Relaxed structures: PtNiAlAs

Films of PtNiAlAs with (100) faces were cut to different thicknesses. Each has the bulk's composition, and bare surfaces. Indices refer to the conventional cell of the ordered crystal (Pmn21). The in-plane lattice was held at the bulk's, and all atoms relaxed.

The (100) surface of PtNiAlAs (Pmn21), 3.7 Å film, relaxed in PBE (VASP):
8
Lattice="5.5539 0 0 0 5.914 0 0 0 14.8514" pbc="T T F"
As 2.777 0 6.054
Al 0 2.957 6.064
Pt 1.377 1.478 7.426
Ni 4.122 1.479 7.426
Ni 1.432 4.436 7.426
Pt 4.177 4.435 7.426
Al 0 0 8.788
As 2.777 2.957 8.798

The (100) surface of PtNiAlAs (Pmn21), 5.6 Å film, relaxed in PBE (VASP):
12
Lattice="5.5539 0 0 0 5.914 0 0 0 16.7028" pbc="T T F"
As 3.216 5.523 6.335
Pt 1.224 1.097 6.566
Al 0.387 3.425 6.704
Ni 4.051 1.785 6.82
Al 5.229 0.448 8.351
As 2.378 2.45 8.351
Pt 4.206 4.139 8.351
Ni 1.56 4.789 8.351
Ni 4.051 1.785 9.883
Al 0.387 3.425 9.999
Pt 1.224 1.097 10.137
As 3.216 5.523 10.368

The (100) surface of PtNiAlAs (Pmn21), 7.4 Å film, relaxed in PBE (VASP):
16
Lattice="5.5539 0 0 0 5.914 0 0 0 18.5542" pbc="T T F"
As 3.275 5.551 6.25
Pt 1.26 1.058 6.628
Al 0.434 3.371 6.69
Ni 4.071 1.752 6.842
Pt 4.25 4.146 8.234
Ni 1.534 4.782 8.302
As 2.42 2.464 8.364
Al 5.241 0.531 8.474
Al 0.313 3.488 10.08
As 3.134 5.421 10.19
Pt 1.304 1.189 10.32
Ni 4.02 1.825 10.252
Ni 1.483 4.709 11.712
Al 5.12 0.414 11.864
Pt 4.294 4.015 11.926
As 2.279 2.594 12.304
